Relaxed structures: Mo4SSe2Te5

One point defect at a time was put into Mo4SSe2Te5: Mo vacancy (site 1 of 4); Mo vacancy (site 3 of 4). The perfect cell has 24 atoms. Its lattice was held, and the atoms relaxed.

A neutral Mo vacancy (site 1 of 4) in Mo4SSe2Te5 (Cm), 24-atom cell, relaxed in r2SCAN+rVV10:
23
Lattice="1.1653 -3.4331 -5.8252 -1.1653 -3.4331 5.8252 -14.1201 1.7166 0.1774" pbc="T T T"
Te -4.476 -1.713 -3.904
S -8.318 -3.421 -3.726
Mo -2.84 -3.429 -2.589
Mo -10.098 -3.437 -2.162
Te -11.945 -1.626 -1.484
Te -5.041 -3.429 -1.02
Te -5.058 0.004 -1.008
Te -8.488 -4.938 -0.551
Te -8.501 -1.919 -0.547
Se -1.691 -3.417 -0.326
Se -1.692 -0.008 -0.323
Mo -3.444 -5.146 0.331
Mo -3.456 -1.712 0.341
Te -12.929 -3.424 0.863
Mo -10.71 -5.095 0.951
Mo -10.71 -1.761 0.988
Te -12.768 0.01 1.435
Te -5.649 -1.713 1.93
S -9.961 -3.437 2.35
Se -2.246 -5.143 2.58
Se -2.244 -1.717 2.59
Mo -4.012 -3.431 3.244
Te -13.054 -1.891 4.283

A neutral Mo vacancy (site 1 of 4) in Mo4SSe2Te5 (Cm), 24-atom cell, relaxed in rVV10:
23
Lattice="1.1859 -3.4872 -5.9164 -1.1859 -3.4872 5.9164 -14.155 1.7436 0.2231" pbc="T T T"
Mo -9.536 -1.689 -4.901
Te -4.509 -1.742 -3.957
S -8.297 -3.482 -3.746
Mo -2.84 -3.485 -2.622
Mo -10.104 -3.49 -2.162
Te -11.972 -1.634 -1.486
Te -5.082 -3.485 -1.032
Te -5.098 0.002 -1.02
Te -8.496 -5.069 -0.547
Te -8.501 -1.904 -0.544
Se -1.677 -3.471 -0.321
Se -1.679 -0.012 -0.318
Mo -3.46 -5.229 0.345
Mo -3.474 -1.742 0.356
Te -12.985 -3.483 0.95
Mo -10.722 -1.794 1.034
Te -12.819 0.005 1.493
Te -5.703 -1.742 1.968
S -9.947 -3.49 2.416
Se -2.239 -5.226 2.629
Se -2.236 -1.746 2.638
Mo -4.035 -3.486 3.302
Te -13.134 -1.89 4.403

A neutral Mo vacancy (site 3 of 4) in Mo4SSe2Te5 (Cm), 24-atom cell, relaxed in r2SCAN+rVV10:
23
Lattice="1.1653 -3.4331 -5.8252 -1.1653 -3.4331 5.8252 -14.1201 1.7166 0.1774" pbc="T T T"
Mo -9.384 -1.716 -4.568
Te -4.588 -1.717 -3.913
S -8.065 -3.415 -3.711
Se -1.197 -1.712 -3.242
Mo -2.957 -3.432 -2.589
Mo -9.878 -3.288 -2.305
Te -12.107 -1.714 -1.792
Te -5.158 -3.423 -1.009
Te -5.162 -0.011 -1.006
Te -8.539 -5.149 -0.731
Te -8.906 -1.716 -0.425
Se -1.781 -3.437 -0.333
Se -1.777 0.003 -0.33
Mo -3.551 -5.151 0.328
Mo -3.534 -1.717 0.334
Te -12.803 -3.381 1.401
Te -12.803 -0.051 1.398
Te -5.741 -1.717 1.908
S -9.225 -3.454 2.117
Se -2.357 -1.722 2.592
Mo -4.127 -3.435 3.241
Mo -11.042 -3.576 3.519
Te -12.874 -1.715 4.494

A neutral Mo vacancy (site 3 of 4) in Mo4SSe2Te5 (Cm), 24-atom cell, relaxed in rVV10:
23
Lattice="1.1859 -3.4872 -5.9164 -1.1859 -3.4872 5.9164 -14.155 1.7436 0.2231" pbc="T T T"
Mo -9.396 -1.744 -4.61
Te -4.609 -1.745 -3.961
S -8.07 -3.471 -3.749
Se -1.158 -1.739 -3.277
Mo -2.947 -3.486 -2.616
Mo -9.9 -3.313 -2.318
Te -12.175 -1.742 -1.711
Te -5.186 -3.478 -1.012
Te -5.19 -0.012 -1.01
Te -8.548 -5.229 -0.733
Te -8.857 -1.742 -0.415
Se -1.755 -3.492 -0.323
Se -1.751 0.003 -0.323
Mo -3.553 -5.233 0.348
Mo -3.535 -1.744 0.355
Te -12.88 -3.468 1.447
Te -12.878 -0.021 1.444
Te -5.779 -1.744 1.954
S -9.261 -3.498 2.164
Se -2.339 -1.75 2.65
Mo -4.139 -3.49 3.305
Mo -11.086 -3.657 3.6
Te -12.934 -1.742 4.58
